TiRuCN (Cm)

This crystal was modelled from TiNbCN (Cm; itself made from TiN by substitution) by replacing Nb by Ru.

VASP relaxed the cell in PBEsol, with PBE PAW potentials (C, N, Ti_sv, Ru_pv), a 520 eV cutoff, Gaussian smearing of 0.1 eV. A copy was also relaxed with the machine-learned potential PET-MAD-S 1.6.

Computing times, on virtual CPUs of a shared server
Method | k-points | One run
PBEsol (VASP) | 10×5×10 | 2 min on 8 CPUs
PET-MAD-S 1.6 | n/a | under 1 s on 1 CPU
One run is the wall time to compute the 12-atom cell from scratch, at fixed geometry with those k-points, plus any analysis of its bands, orbitals and charges, which differs between methods.

The density of states is a broadened average over interpolated bands, and can be 20% or more from the value at the Fermi level itself. The formation energy's elemental references include diamond-cubic C.

{"space_group": "Cm (No. 8)", "abc_angstrom": [12.901, 3.134, 5.821], "angles": [90, 100.24, 90], "sites": [["C", "2a", 0.5017, 0, 0.2655], ["C", "2a", 0.1708, 0, 0.0794], ["C", "2a", 0.4946, 0, 0.7769], ["N", "2a", 0.1585, 0, 0.5821], ["N", "2a", 0.8277, 0, 0.4174], ["N", "2a", 0.8329, 0, 0.9242], ["Ti", "2a", 0.6721, 0, 0.818], ["Ti", "2a", 0.9943, 0, 0.5214], ["Ti", "2a", 0.3381, 0, 0.1657], ["Ru", "2a", 0.0127, 0, 0.0155], ["Ru", "2a", 0.3388, 0, 0.6428], ["Ru", "2a", 0.6578, 0, 0.2911]]}

Property | Method and value
Formation energy (eV/atom) | PBEsol gives −0.458, PET-MAD-S 1.6 gives −0.514
Volume per atom (Å³) | PBEsol gives 9.65, PET-MAD-S 1.6 gives 10.02
Bulk modulus (GPa) | PET-MAD-S 1.6 gives 223
Density of states within 0.4 eV of E_F (states/eV per atom) | PBEsol gives 0.36

It has no band gap in PBEsol, and the states at the Fermi level are mainly Ru d and Ti d.

At 0 K, PET-MAD-S 1.6 finds no imaginary vibration in a supercell of 24 atoms.